Relaxed structures: Ni3Al

Biaxial strain was applied to Ni3Al in the (110) plane. Positive strain is tensile. The atoms and the rest of the lattice relaxed, so that the only stress is the imposed one.

Ni3Al (Pm-3m), spin-polarized, relaxed in SOGGA (VASP):
{"group": "Pm-3m", "cell": {"a": 3.511}, "sites": [["Al", "1a", 0, 0, 0], ["Ni", "3c", 0, 0.5, 0.5]]}

Ni3Al (Pm-3m), spin-polarized, relaxed in HISS (our DFT code):
{"group": "Pm-3m", "cell": {"a": 3.53}, "sites": [["Al", "1a", 0, 0, 0], ["Ni", "3c", 0, 0.5, 0.5]]}

Ni3Al (Pm-3m), +1.2% biaxial strain in the (110) plane, spin-polarized, relaxed in r2SCAN (our DFT code):
{"group": "Cmmm", "cell": {"a": 4.952, "b": 5.047, "c": 3.568}, "sites": [["Al", "2a", 0, 0, 0], ["Ni", "2b", 0, 0.5, 0], ["Ni", "4f", 0.25, 0.25, 0.5]]}

Ni3Al (Pm-3m), +1.2% biaxial strain in the (110) plane, spin-polarized, relaxed in PBEsol (our DFT code):
{"group": "Cmmm", "cell": {"a": 4.94, "b": 5.037, "c": 3.562}, "sites": [["Al", "2a", 0, 0, 0], ["Ni", "2b", 0, 0.5, 0], ["Ni", "4f", 0.25, 0.25, 0.5]]}

Ni3Al (Pm-3m), +1.2% biaxial strain in the (110) plane, spin-polarized, relaxed in SOGGA (VASP):
{"group": "Cmmm", "cell": {"a": 4.929, "b": 5.025, "c": 3.553}, "sites": [["Al", "2a", 0, 0, 0], ["Ni", "2b", 0, 0.5, 0], ["Ni", "4f", 0.25, 0.25, 0.5]]}

Ni3Al (Pm-3m), +1.2% biaxial strain in the (110) plane, spin-polarized, relaxed in HSE06 (our DFT code):
{"group": "Cmmm", "cell": {"a": 4.973, "b": 5.069, "c": 3.584}, "sites": [["Al", "2a", 0, 0, 0], ["Ni", "2b", 0, 0.5, 0], ["Ni", "4f", 0.25, 0.25, 0.5]]}

Ni3Al (Pm-3m), +1.2% biaxial strain in the (110) plane, spin-polarized, relaxed in HISS (our DFT code):
{"group": "Cmmm", "cell": {"a": 4.956, "b": 5.052, "c": 3.572}, "sites": [["Al", "2a", 0, 0, 0], ["Ni", "2b", 0, 0.5, 0], ["Ni", "4f", 0.25, 0.25, 0.5]]}

Ni3Al (Pm-3m), +2.4% biaxial strain in the (110) plane, spin-polarized, relaxed in r2SCAN (our DFT code):
{"group": "Cmmm", "cell": {"a": 4.921, "b": 5.106, "c": 3.611}, "sites": [["Al", "2a", 0, 0, 0], ["Ni", "2b", 0, 0.5, 0], ["Ni", "4f", 0.25, 0.25, 0.5]]}

Ni3Al (Pm-3m), +2.4% biaxial strain in the (110) plane, spin-polarized, relaxed in PBEsol (our DFT code):
{"group": "Cmmm", "cell": {"a": 4.907, "b": 5.096, "c": 3.604}, "sites": [["Al", "2a", 0, 0, 0], ["Ni", "2b", 0, 0.5, 0], ["Ni", "4f", 0.25, 0.25, 0.5]]}

Ni3Al (Pm-3m), +2.4% biaxial strain in the (110) plane, spin-polarized, relaxed in SOGGA (VASP):
{"group": "Cmmm", "cell": {"a": 4.897, "b": 5.085, "c": 3.596}, "sites": [["Al", "2a", 0, 0, 0], ["Ni", "2b", 0, 0.5, 0], ["Ni", "4f", 0.25, 0.25, 0.5]]}

Ni3Al (Pm-3m), +2.4% biaxial strain in the (110) plane, spin-polarized, relaxed in HSE06 (our DFT code):
{"group": "Cmmm", "cell": {"a": 4.942, "b": 5.129, "c": 3.627}, "sites": [["Al", "2a", 0, 0, 0], ["Ni", "2b", 0, 0.5, 0], ["Ni", "4f", 0.25, 0.25, 0.5]]}

Ni3Al (Pm-3m), +2.4% biaxial strain in the (110) plane, spin-polarized, relaxed in HISS (our DFT code):
{"group": "Cmmm", "cell": {"a": 4.921, "b": 5.112, "c": 3.615}, "sites": [["Al", "2a", 0, 0, 0], ["Ni", "2b", 0, 0.5, 0], ["Ni", "4f", 0.25, 0.25, 0.5]]}

Ni3Al (Pm-3m), +3.6% biaxial strain in the (110) plane, spin-polarized, relaxed in r2SCAN (our DFT code):
{"group": "Cmmm", "cell": {"a": 4.893, "b": 5.166, "c": 3.653}, "sites": [["Al", "2a", 0, 0, 0], ["Ni", "2b", 0, 0.5, 0], ["Ni", "4f", 0.25, 0.25, 0.5]]}

Ni3Al (Pm-3m), +3.6% biaxial strain in the (110) plane, spin-polarized, relaxed in PBEsol (our DFT code):
{"group": "Cmmm", "cell": {"a": 4.878, "b": 5.156, "c": 3.646}, "sites": [["Al", "2a", 0, 0, 0], ["Ni", "2b", 0, 0.5, 0], ["Ni", "4f", 0.25, 0.25, 0.5]]}

Ni3Al (Pm-3m), +3.6% biaxial strain in the (110) plane, spin-polarized, relaxed in SOGGA (VASP):
{"group": "Cmmm", "cell": {"a": 4.869, "b": 5.144, "c": 3.638}, "sites": [["Al", "2a", 0, 0, 0], ["Ni", "2b", 0, 0.5, 0], ["Ni", "4f", 0.25, 0.25, 0.5]]}

Ni3Al (Pm-3m), +3.6% biaxial strain in the (110) plane, spin-polarized, relaxed in HSE06 (our DFT code):
{"group": "Cmmm", "cell": {"a": 4.912, "b": 5.189, "c": 3.669}, "sites": [["Al", "2a", 0, 0, 0], ["Ni", "2b", 0, 0.5, 0], ["Ni", "4f", 0.25, 0.25, 0.5]]}

Ni3Al (Pm-3m), +3.6% biaxial strain in the (110) plane, spin-polarized, relaxed in HISS (our DFT code):
{"group": "Cmmm", "cell": {"a": 4.89, "b": 5.172, "c": 3.657}, "sites": [["Al", "2a", 0, 0, 0], ["Ni", "2b", 0, 0.5, 0], ["Ni", "4f", 0.25, 0.25, 0.5]]}

Ni3Al (Pm-3m), +3.6% biaxial strain in the (110) plane, spin-polarized, relaxed in LDA (CP2K):
{"group": "Cmmm", "cell": {"a": 4.809, "b": 5.093, "c": 3.601}, "sites": [["Al", "2a", 0, 0, 0], ["Ni", "2b", 0, 0.5, 0], ["Ni", "4f", 0.25, 0.25, 0.5]]}

Ni3Al (Pm-3m), +3.6% biaxial strain in the (110) plane, other dimensions held, spin-polarized, relaxed in r2SCAN (our DFT code):
{"group": "Cmmm", "cell": {"a": 4.987, "b": 5.166, "c": 3.653}, "sites": [["Al", "2a", 0, 0, 0], ["Ni", "2b", 0, 0.5, 0], ["Ni", "4f", 0.25, 0.25, 0.5]]}

Ni3Al (Pm-3m), +3.6% biaxial strain in the (110) plane, other dimensions held, spin-polarized, relaxed in PBEsol (our DFT code):
{"group": "Cmmm", "cell": {"a": 4.977, "b": 5.156, "c": 3.646}, "sites": [["Al", "2a", 0, 0, 0], ["Ni", "2b", 0, 0.5, 0], ["Ni", "4f", 0.25, 0.25, 0.5]]}

Ni3Al (Pm-3m), +3.6% biaxial strain in the (110) plane, other dimensions held, spin-polarized, relaxed in SOGGA (VASP):
{"group": "Cmmm", "cell": {"a": 4.966, "b": 5.144, "c": 3.638}, "sites": [["Al", "2a", 0, 0, 0], ["Ni", "2b", 0, 0.5, 0], ["Ni", "4f", 0.25, 0.25, 0.5]]}

Ni3Al (Pm-3m), +3.6% biaxial strain in the (110) plane, other dimensions held, spin-polarized, relaxed in HSE06 (our DFT code):
{"group": "Cmmm", "cell": {"a": 5.009, "b": 5.189, "c": 3.669}, "sites": [["Al", "2a", 0, 0, 0], ["Ni", "2b", 0, 0.5, 0], ["Ni", "4f", 0.25, 0.25, 0.5]]}

Ni3Al (Pm-3m), +3.6% biaxial strain in the (110) plane, other dimensions held, spin-polarized, relaxed in HISS (our DFT code):
{"group": "Cmmm", "cell": {"a": 4.992, "b": 5.172, "c": 3.657}, "sites": [["Al", "2a", 0, 0, 0], ["Ni", "2b", 0, 0.5, 0], ["Ni", "4f", 0.25, 0.25, 0.5]]}
